Computed properties of MgCu2Zn (Fm-3m)

MgCu2Zn was modelled from MgAg2Zn (Fm-3m) by replacing Ag by Cu.

How was it computed?
Structure relaxed by PBEsol in the program VASP. Relaxed separately: the machine-learned potential PET-OMAD-S and LDA (GPAW).

Computing times, on virtual CPUs of a shared Intel Xeon server
Method | k-points | One run
PBEsol (VASP) | 10×10×10 | not given
LDA (GPAW) | 10×10×10 | 38 s on 2 CPUs
r2SCAN (VASP) | 10×10×10 | not given
PET-OMAD-S | n/a | under 1 s on 1 CPU
One run is the wall time to compute the 4-atom cell from scratch, at fixed geometry with those k-points, plus any analysis of its bands, orbitals and charges, which differs between methods.

The thermal expansion is from quasi-harmonic theory to first order, for the perfect crystal. Against 85 measured crystals, PBEsol's mean coefficient was typically 8% off in insulators and 12% in metals, mostly too low, and one time in ten a quarter off or more. The phonons were computed in supercells, with k-meshes of their own and a smearing of 0.3 eV. The heat capacity is that of harmonic phonons and any free electrons at the static lattice, with the work of expansion. Against 97 measured crystals, PBEsol's heat capacity was typically 1.5% off, and one time in ten 5% or more.

Where are the atoms?
The crystal is cubic (Fm-3m). Its primitive cell in POSCAR format:
MgCu2Zn
1.0
0 2.996 2.996
2.996 0 2.996
2.996 2.996 0
Mg Zn Cu
1 1 2
Direct
0 0 0
0.5 0.5 0.5
0.25 0.25 0.25
0.75 0.75 0.75

What does the calculation predict?
Property | Method and value
Formation energy (eV/atom) | PBEsol gives −0.092, PET-OMAD-S gives −0.088, LDA gives −0.108
Volume per atom (Å³) | PBEsol gives 13.45, PET-OMAD-S gives 13.43, LDA gives 12.81
Mean linear thermal expansion coefficient at 300 K (10⁻⁶/K) | PBEsol gives 21.4
Heat capacity at constant pressure at 300 K (J/(K·mol of atoms)) | PBEsol gives 24.6

It has no band gap in PBEsol, and the states at the Fermi level are mainly Cu d and Cu p.

What is known of its stability?
At 0 K, PBEsol finds no imaginary vibration at the zone centre, though PET-OMAD-S finds a vibration that is very soft or unstable.